Relaxed structures: Ge6Si5C

Biaxial strain was applied to Ge6Si5C in the (11-20) plane. Positive strain is tensile. Indices refer to the conventional cell of the ordered crystal (P3m1). The atoms and the rest of the lattice relaxed, so that the only stress is the imposed one.

Ge6Si5C (P3m1), -0.8% biaxial strain in the (11-20) plane, relaxed in PBEsol (VASP):
{"group": "Cm", "cell": {"a": 6.533, "b": 3.82, "c": 18.762, "beta": 90.0}, "sites": [["C", "2a", 0.0001, 0, 0.4773], ["Ge", "2a", 0.0002, 0, 0.3705], ["Ge", "2a", 0.0006, 0, 0.1479], ["Ge", "2a", 0.1654, 0.5, 0.1975], ["Ge", "2a", 0.166, 0.5, 0.6369], ["Ge", "2a", 0.1661, 0.5, 0.8517], ["Ge", "2a", 0.1676, 0.5, 0.5064], ["Si", "2a", 0.0008, 0, 0.0209], ["Si", "2a", 0.001, 0, 0.6817], ["Si", "2a", 0.0011, 0, 0.8065], ["Si", "2a", 0.165, 0.5, 0.3237], ["Si", "2a", 0.166, 0.5, 0.979]]}

Ge6Si5C (P3m1), -1.6% biaxial strain in the (11-20) plane, relaxed in PBEsol (VASP):
{"group": "Cm", "cell": {"a": 6.48, "b": 3.84, "c": 18.611, "beta": 90.0}, "sites": [["C", "2a", 0.0007, 0, 0.4776], ["Ge", "2a", 0.0008, 0, 0.3704], ["Ge", "2a", 0.0014, 0, 0.148], ["Ge", "2a", 0.1642, 0.5, 0.1973], ["Ge", "2a", 0.1651, 0.5, 0.637], ["Ge", "2a", 0.1652, 0.5, 0.8516], ["Ge", "2a", 0.1685, 0.5, 0.5064], ["Si", "2a", 0.0016, 0, 0.0208], ["Si", "2a", 0.0018, 0, 0.6815], ["Si", "2a", 0.0019, 0, 0.8065], ["Si", "2a", 0.1636, 0.5, 0.3238], ["Si", "2a", 0.1652, 0.5, 0.9791]]}

Ge6Si5C (P3m1), -2.4% biaxial strain in the (11-20) plane, relaxed in PBEsol (VASP):
{"group": "Cm", "cell": {"a": 6.427, "b": 3.86, "c": 18.46, "beta": 90.0}, "sites": [["C", "2a", 0.0016, 0, 0.478], ["Ge", "2a", 0.0021, 0, 0.3702], ["Ge", "2a", 0.0023, 0, 0.1481], ["Ge", "2a", 0.1631, 0.5, 0.1971], ["Ge", "2a", 0.1637, 0.5, 0.6371], ["Ge", "2a", 0.1639, 0.5, 0.8514], ["Ge", "2a", 0.1694, 0.5, 0.5063], ["Si", "2a", 0.0022, 0, 0.0206], ["Si", "2a", 0.0024, 0, 0.6812], ["Si", "2a", 0.0025, 0, 0.8066], ["Si", "2a", 0.1628, 0.5, 0.3239], ["Si", "2a", 0.1641, 0.5, 0.9793]]}

Ge6Si5C (P3m1), -2.4% biaxial strain in the (11-20) plane, other dimensions held, relaxed in PBEsol (VASP):
{"group": "Cm", "cell": {"a": 6.427, "b": 3.802, "c": 18.46, "beta": 90.0}, "sites": [["C", "2a", 0.0012, 0, 0.4781], ["Ge", "2a", 0.0013, 0, 0.3706], ["Ge", "2a", 0.0015, 0, 0.1478], ["Ge", "2a", 0.1644, 0.5, 0.1974], ["Ge", "2a", 0.1647, 0.5, 0.6368], ["Ge", "2a", 0.1648, 0.5, 0.8516], ["Ge", "2a", 0.1683, 0.5, 0.5063], ["Si", "2a", 0.0014, 0, 0.6814], ["Si", "2a", 0.0015, 0, 0.8064], ["Si", "2a", 0.0015, 0, 0.0208], ["Si", "2a", 0.1642, 0.5, 0.3238], ["Si", "2a", 0.1652, 0.5, 0.979]]}
